Crystal record: Sr6SnGeO2 (Pmma)

This crystal was modelled from Sr3SnO (Pm-3m) by making a 2 + 2 superlattice of Sn and Ge (110) planes.

Method
The geometry is from PBEsol (420 eV cutoff) under symmetry constraints. Values from the machine-learned potential MACE-MPA-0+D3(BJ) and r2SCAN follow a separate relaxation.

Computing times, on virtual CPUs of a shared Intel Xeon (Granite Rapids) server
Method | k-points | One run
PBEsol | 4×3×2 | 60 s on 1 CPU
r2SCAN | 4×3×2 | 77 s on 1 CPU
MACE-MPA-0+D3(BJ) | n/a | 1.1 s on 1 CPU
One run is the wall time to compute the 20-atom cell from scratch, at fixed geometry with those k-points, plus any analysis of its bands, orbitals and charges, which differs between methods.

Properties
Property | Method and value
Formation energy (eV/atom) | PBEsol gives −1.523, MACE-MPA-0+D3(BJ) gives −1.611, r2SCAN gives −1.640
Volume per atom (Å³) | PBEsol gives 25.68, MACE-MPA-0+D3(BJ) gives 25.67, r2SCAN gives 26.47
Bulk modulus (GPa) | PBEsol gives 50, MACE-MPA-0+D3(BJ) gives 51

It has no band gap in PBEsol.

Stability
At 0 K, PBEsol finds a vibration that is very soft or unstable.

Structure
The crystal is orthorhombic (Pmma). Its primitive cell in POSCAR format:
Sr6SnGeO2
1.0
5.0466 0.0001 0
-0.0001 7.137 0
0 0 14.2597
O Sr Ge Sn
4 12 2 2
Direct
0.5 0.5 0.0017
0.5 0.5 0.4983
0.5 0 0.2483
0.5 0 0.7517
0.5 0.75 0.125
0.5 0.75 0.625
0.5 0.2526 0.372
0.5 0.2474 0.878
0.5 0.25 0.125
0.5 0.25 0.625
0.5 0.7474 0.372
0.5 0.7526 0.878
0 0.5 0.004
0 0.5 0.4962
0 0 0.246
0 0 0.7538
0 0 0.0016
0 0.5 0.2484
0 0 0.4985
0 0.5 0.7515